Relaxed structures: Cd5Hg3Te8

In Cd5Hg3Te8, one Hg atom in 6 (site 1 of 3) was replaced by Al, Cu or Zn. All runs used one cell of 32 atoms, in which the atoms and the lattice relaxed.

Cd5Hg3Te8 (Cm), relaxed in r2SCAN:
{"group": "Cm", "cell": {"a": 30.407, "b": 4.644, "c": 8.041, "beta": 95.05}, "sites": [["Cd", "2a", 0.2499, 0, 0.7499], ["Cd", "2a", 0.25, 0.5, 0.2497], ["Cd", "2a", 0.3748, 0.5, 0.6246], ["Cd", "2a", 0.375, 0, 0.125], ["Cd", "2a", 0.5, 0.5, 0.0007], ["Hg", "2a", 0.125, 0.5, 0.8751], ["Hg", "2a", 0.1251, 0, 0.375], ["Hg", "2a", 0.5, 0, 0.5003], ["Te", "2a", 0.0936, 0, 0.0312], ["Te", "2a", 0.0937, 0.5, 0.5311], ["Te", "2a", 0.2191, 0.5, 0.9061], ["Te", "2a", 0.2191, 0, 0.4062], ["Te", "2a", 0.3438, 0, 0.7812], ["Te", "2a", 0.3438, 0.5, 0.281], ["Te", "2a", 0.4686, 0.5, 0.6572], ["Te", "2a", 0.4687, 0, 0.1556]]}

Cd5Hg3Te8 (Cm), relaxed in PBEsol:
{"group": "Cm", "cell": {"a": 30.114, "b": 4.597, "c": 7.962, "beta": 95.06}, "sites": [["Cd", "2a", 0.25, 0, 0.7501], ["Cd", "2a", 0.2501, 0.5, 0.2499], ["Cd", "2a", 0.3748, 0.5, 0.6248], ["Cd", "2a", 0.375, 0, 0.125], ["Cd", "2a", 0.4999, 0.5, 0.0004], ["Hg", "2a", 0.125, 0.5, 0.8749], ["Hg", "2a", 0.1251, 0, 0.375], ["Hg", "2a", 0.4999, 0, 0.5002], ["Te", "2a", 0.0935, 0, 0.0312], ["Te", "2a", 0.0936, 0.5, 0.531], ["Te", "2a", 0.219, 0.5, 0.9063], ["Te", "2a", 0.2192, 0, 0.4063], ["Te", "2a", 0.3438, 0, 0.7813], ["Te", "2a", 0.3439, 0.5, 0.2811], ["Te", "2a", 0.4685, 0.5, 0.6571], ["Te", "2a", 0.4687, 0, 0.1555]]}

Cd5Hg3Te8 (Cm), relaxed in r2SCAN+D3(BJ):
{"group": "Cm", "cell": {"a": 30.217, "b": 4.616, "c": 7.992, "beta": 95.04}, "sites": [["Cd", "2a", 0.2499, 0, 0.7502], ["Cd", "2a", 0.2499, 0.5, 0.2499], ["Cd", "2a", 0.3747, 0.5, 0.6247], ["Cd", "2a", 0.375, 0, 0.1253], ["Cd", "2a", 0.4999, 0.5, 0.0005], ["Hg", "2a", 0.125, 0.5, 0.8746], ["Hg", "2a", 0.1251, 0, 0.3747], ["Hg", "2a", 0.4999, 0, 0.5003], ["Te", "2a", 0.0936, 0, 0.031], ["Te", "2a", 0.0937, 0.5, 0.5308], ["Te", "2a", 0.2191, 0.5, 0.9063], ["Te", "2a", 0.2192, 0, 0.4065], ["Te", "2a", 0.3438, 0.5, 0.2811], ["Te", "2a", 0.3438, 0, 0.7815], ["Te", "2a", 0.4685, 0.5, 0.6572], ["Te", "2a", 0.4687, 0, 0.1556]]}

Al substituting for Hg (site 1 of 3) in Cd5Hg3Te8 (Cm), 1 in 6, relaxed in r2SCAN:
32
Lattice="-0.703 -4.6916 7.9721 0.6992 -4.6812 -7.9664 15.1207 2.3493 0.0027" pbc="T T T"
Te 10.924 -2.338 -5.747
Hg 4.202 -4.69 -4.968
Te 7.057 -4.66 -4.727
Al 15.464 0.008 -3.972
Hg 15.401 -4.689 -3.796
Te 2.99 -2.338 -3.764
Cd 11.611 -2.287 -3.005
Te 14.471 -2.15 -2.771
Cd 7.825 -4.66 -1.986
Cd 7.675 -0.014 -1.991
Te 10.687 -4.675 -1.742
Te 10.51 -0.003 -1.748
Hg 3.923 -7.026 -1.098
Hg 3.742 -2.35 -0.954
Te 6.744 -7 -0.766
Te 6.631 -2.362 -0.792
Cd 0.046 -0.083 0.048
Cd 0.026 -4.606 0.053
Te 2.828 -4.741 0.222
Te 2.854 0.057 0.226
Cd 11.254 -0.008 0.986
Cd 11.27 -4.674 1.051
Te 14.058 0.008 1.315
Te 14.142 -4.68 1.373
Cd 7.379 -7.021 1.997
Cd 7.311 -2.342 1.967
Te 10.17 -2.336 2.219
Hg 3.463 -4.681 2.988
Te 6.313 -4.697 3.223
Te 2.449 -2.339 4.174
Cd 10.88 -2.397 4.961
Te 13.75 -2.53 5.2

Al substituting for Hg (site 1 of 3) in Cd5Hg3Te8 (Cm), 1 in 6, relaxed in PBEsol:
32
Lattice="-0.7066 -4.6368 7.8885 0.709 -4.6368 -7.8883 14.9747 2.3145 -0.0213" pbc="T T T"
Cd 8.015 -2.321 -5.923
Te 10.824 -2.324 -5.701
Hg 4.156 -4.637 -4.92
Te 6.984 -4.625 -4.694
Hg 15.311 -4.638 -3.892
Al 15.312 0 -3.933
Te 2.987 -2.319 -3.723
Cd 11.508 -2.279 -2.984
Te 14.34 -2.196 -2.773
Cd 7.746 -4.625 -1.981
Cd 7.62 -0.017 -1.988
Te 10.425 -0.008 -1.75
Te 10.572 -4.634 -1.742
Hg 3.882 -6.951 -1.043
Hg 3.749 -2.323 -0.955
Te 6.681 -6.94 -0.772
Te 6.589 -2.341 -0.794
Cd 0.02 -4.586 0.041
Cd 0.033 -0.049 0.036
Te 2.8 -4.679 0.217
Te 2.818 0.04 0.221
Cd 11.158 -4.629 1.02
Cd 11.123 -0.013 0.968
Te 13.912 -0.001 1.23
Te 13.997 -4.641 1.328
Cd 7.24 -2.323 1.946
Te 10.065 -2.319 2.185
Hg 3.423 -4.639 2.956
Te 6.244 -4.657 3.174
Te 2.438 -2.32 4.152
Cd 10.782 -2.362 4.899
Te 13.62 -2.445 5.114

Al substituting for Hg (site 1 of 3) in Cd5Hg3Te8 (Cm), 1 in 6, relaxed in r2SCAN+D3(BJ):
32
Lattice="-0.6935 -4.6702 7.9057 0.6925 -4.6638 -7.902 15.0021 2.3351 0.0082" pbc="T T T"
Te 10.834 -2.335 -5.709
Hg 4.154 -4.663 -4.941
Te 6.993 -4.648 -4.691
Hg 15.239 -4.671 -3.653
Te 2.983 -2.328 -3.726
Cd 11.519 -2.274 -2.988
Te 14.356 -2.116 -2.729
Cd 7.785 -4.639 -1.974
Cd 7.609 -0.021 -1.968
Te 10.625 -4.658 -1.736
Te 10.426 -0.009 -1.731
Hg 3.921 -6.994 -1.14
Hg 3.707 -2.343 -0.917
Te 6.711 -6.968 -0.765
Te 6.58 -2.362 -0.792
Cd 0.017 -4.572 0.072
Cd 0.042 -0.099 0.064
Te 2.807 -4.743 0.198
Te 2.838 0.075 0.201
Cd 11.183 -4.656 1.046
Cd 11.187 -0.011 0.981
Te 14.038 -4.668 1.349
Te 13.961 0.005 1.366
Cd 7.25 -2.334 1.949
Cd 7.314 -6.994 1.988
Te 10.089 -2.327 2.194
Hg 3.429 -4.666 2.948
Te 6.26 -4.677 3.196
Al -0.339 -7.002 3.946
Te 2.409 -2.33 4.106
Cd 10.795 -2.396 4.916
Te 13.643 -2.554 5.175

Cu substituting for Hg (site 1 of 3) in Cd5Hg3Te8 (Cm), 1 in 6, relaxed in r2SCAN:
32
Lattice="-0.7092 -4.5977 7.9578 0.7124 -4.5777 -7.946 15.137 2.2884 -0.0157" pbc="T T T"
Cd 8.115 -2.288 -5.97
Te 10.93 -2.281 -5.717
Hg 4.197 -4.512 -4.931
Te 7.029 -4.573 -4.705
Hg 15.411 -4.589 -3.895
Te 2.906 -2.291 -3.753
Cd 11.714 -2.278 -2.995
Te 14.529 -2.119 -2.811
Cd 7.828 -4.59 -1.985
Cd 7.757 0 -1.997
Te 10.573 -0.001 -1.753
Te 10.655 -4.588 -1.736
Hg 3.851 -2.299 -1.095
Hg 3.861 -6.878 -1.009
Te 6.675 -2.305 -0.769
Te 6.698 -6.871 -0.747
Cd 15.107 -6.849 -0.019
Cd 15.097 -2.342 -0.029
Te 2.804 -0.008 0.247
Te 2.794 -4.578 0.251
Cd 11.361 -4.588 1.015
Cd 11.277 -0.012 0.987
Te 14.089 -0.006 1.244
Te 14.154 -4.593 1.418
Cd 7.358 -2.302 1.977
Te 10.187 -2.308 2.23
Hg 3.468 -4.669 3.016
Te 6.297 -4.603 3.235
Cu 14.764 -4.597 3.961
Te 2.424 -2.298 4.207
Cd 10.996 -2.322 4.948
Te 13.814 -2.479 5.14

Cu substituting for Hg (site 1 of 3) in Cd5Hg3Te8 (Cm), 1 in 6, relaxed in PBEsol:
32
Lattice="-0.6982 -4.5547 7.8709 0.7014 -4.536 -7.8597 14.9724 2.2675 -0.0092" pbc="T T T"
Cd 8.028 -2.268 -5.9
Te 10.814 -2.261 -5.65
Hg 4.146 -4.471 -4.876
Te 6.95 -4.53 -4.652
Hg 15.242 -4.548 -3.851
Te 2.866 -2.27 -3.711
Cd 11.589 -2.26 -2.955
Te 14.375 -2.098 -2.78
Cd 7.744 -4.546 -1.96
Cd 7.674 -0.001 -1.972
Te 10.539 -4.547 -1.712
Te 10.461 -0.002 -1.732
Hg 3.803 -2.276 -1.076
Hg 3.82 -6.814 -0.992
Te 6.599 -2.283 -0.758
Te 6.626 -6.808 -0.736
Cd 14.933 -6.781 -0.02
Cd 14.926 -2.324 -0.026
Te 2.758 -4.535 0.25
Te 2.766 -0.006 0.245
Cd 11.239 -4.545 1.009
Cd 11.157 -0.013 0.981
Te 13.94 -0.006 1.233
Te 14.004 -4.55 1.417
Cd 7.281 -2.28 1.959
Te 10.079 -2.287 2.211
Hg 3.429 -4.623 2.986
Te 6.23 -4.561 3.201
Cu 14.602 -4.557 3.923
Te 2.399 -2.276 4.162
Cd 10.883 -2.299 4.901
Te 13.671 -2.46 5.083

Cu substituting for Hg (site 1 of 3) in Cd5Hg3Te8 (Cm), 1 in 6, relaxed in r2SCAN+D3(BJ):
32
Lattice="-0.7056 -4.5666 7.9083 0.7087 -4.5504 -7.8986 15.0421 2.2741 -0.0167" pbc="T T T"
Te 10.863 -2.268 -5.685
Hg 4.174 -4.482 -4.902
Te 6.986 -4.544 -4.676
Hg 15.307 -4.561 -3.868
Te 2.886 -2.278 -3.731
Cd 11.641 -2.264 -2.979
Te 14.439 -2.104 -2.795
Cd 7.786 -4.562 -1.973
Te 10.593 -4.56 -1.727
Te 10.506 -0.001 -1.743
Hg 3.828 -2.283 -1.091
Hg 3.832 -6.833 -1.008
Te 6.633 -2.292 -0.767
Te 6.652 -6.826 -0.745
Cd 15.01 -6.802 -0.025
Cd 15.001 -2.327 -0.031
Te 2.775 -4.547 0.249
Te 2.785 -0.009 0.246
Cd 11.292 -4.558 1.008
Cd 11.21 -0.013 0.98
Te 14.004 -0.005 1.237
Te 14.068 -4.563 1.409
Cd 7.359 -6.841 1.972
Cd 7.309 -2.287 1.963
Te 10.12 -2.294 2.215
Hg 3.446 -4.639 2.996
Te 6.256 -4.574 3.214
Cu 14.671 -4.568 3.933
Te 2.405 -2.282 4.176
Cd 10.929 -2.307 4.915
Te 13.728 -2.466 5.106
Cd 7.002 -4.565 5.924

Zn substituting for Hg (site 1 of 3) in Cd5Hg3Te8 (Cm), 1 in 6, relaxed in r2SCAN:
32
Lattice="-0.7052 -4.6236 7.9758 0.7045 -4.6214 -7.9746 15.1334 2.3123 -0.0022" pbc="T T T"
Cd 8.088 -2.308 -5.974
Te 10.914 -2.306 -5.729
Hg 4.186 -4.594 -4.969
Te 7.024 -4.612 -4.719
Hg 15.47 -4.622 -3.977
Te 3.001 -2.312 -3.755
Cd 11.67 -2.292 -2.999
Te 14.5 -2.2 -2.793
Cd 7.806 -4.615 -1.992
Cd 7.737 -0.006 -2
Te 10.562 -0.001 -1.752
Te 10.642 -4.62 -1.739
Hg 3.897 -6.929 -0.996
Hg 3.835 -2.314 -1.034
Te 6.722 -6.923 -0.75
Te 6.672 -2.32 -0.767
Cd 15.125 -6.923 -0.004
Cd 15.119 -2.32 -0.005
Te 2.804 -4.629 0.245
Te 2.815 0.008 0.247
Cd 11.306 -4.617 1.026
Cd 11.243 -0.006 0.997
Te 14.063 0.001 1.237
Te 14.13 -4.622 1.369
Cd 7.338 -2.312 1.988
Te 10.176 -2.316 2.241
Hg 3.463 -4.651 3.002
Te 6.298 -4.632 3.243
Zn 14.773 -4.622 3.982
Te 2.459 -2.309 4.243
Cd 10.954 -2.33 4.968
Te 13.788 -2.421 5.182

Zn substituting for Hg (site 1 of 3) in Cd5Hg3Te8 (Cm), 1 in 6, relaxed in PBEsol:
32
Lattice="-0.6981 -4.5765 7.897 0.6978 -4.576 -7.8967 14.9806 2.2887 -0.0024" pbc="T T T"
Cd 8.011 -2.286 -5.916
Te 10.807 -2.283 -5.673
Hg 4.148 -4.549 -4.921
Te 6.957 -4.566 -4.674
Hg 15.311 -4.577 -3.942
Te 2.975 -2.289 -3.716
Cd 11.55 -2.27 -2.97
Te 14.351 -2.183 -2.765
Cd 7.728 -4.569 -1.972
Cd 7.661 -0.006 -1.98
Te 10.533 -4.574 -1.722
Te 10.456 -0.001 -1.735
Hg 3.857 -6.86 -0.987
Hg 3.798 -2.29 -1.022
Te 6.605 -2.298 -0.759
Te 6.655 -6.855 -0.743
Cd 14.969 -6.854 -0.007
Cd 14.963 -2.298 -0.006
Te 2.774 -4.581 0.242
Te 2.784 0.006 0.244
Cd 11.19 -4.571 1.013
Cd 11.129 -0.006 0.987
Te 13.921 0.001 1.223
Te 13.985 -4.576 1.351
Cd 7.269 -2.289 1.968
Te 10.076 -2.293 2.219
Hg 3.433 -4.602 2.971
Te 6.239 -4.586 3.21
Zn 14.621 -4.575 3.943
Te 2.432 -2.286 4.2
Cd 10.841 -2.306 4.92
Te 13.647 -2.392 5.132

Zn substituting for Hg (site 1 of 3) in Cd5Hg3Te8 (Cm), 1 in 6, relaxed in r2SCAN+D3(BJ):
32
Lattice="-0.7002 -4.593 7.9275 0.7017 -4.5937 -7.9277 15.0401 2.2941 -0.0026" pbc="T T T"
Cd 8.041 -2.296 -5.94
Te 10.849 -2.294 -5.695
Hg 4.165 -4.567 -4.94
Te 6.984 -4.585 -4.691
Hg 15.374 -4.597 -3.955
Te 2.985 -2.299 -3.731
Cd 11.598 -2.279 -2.983
Te 14.412 -2.19 -2.774
Cd 7.766 -4.587 -1.981
Cd 7.69 -0.008 -1.988
Te 10.581 -4.593 -1.728
Te 10.497 -0.004 -1.742
Hg 3.877 -6.886 -0.992
Hg 3.815 -2.3 -1.027
Te 6.633 -2.309 -0.764
Te 6.685 -6.88 -0.747
Cd 15.033 -6.882 -0.007
Cd 15.025 -2.309 -0.006
Te 2.786 -4.599 0.242
Te 2.798 0.006 0.245
Cd 11.235 -4.589 1.019
Cd 11.173 -0.009 0.991
Te 13.979 -0.003 1.227
Te 14.043 -4.596 1.356
Cd 7.291 -2.299 1.975
Te 10.11 -2.304 2.226
Hg 3.444 -4.621 2.982
Te 6.261 -4.604 3.222
Zn 14.681 -4.595 3.955
Te 2.439 -2.296 4.217
Cd 10.885 -2.318 4.936
Te 13.703 -2.408 5.152
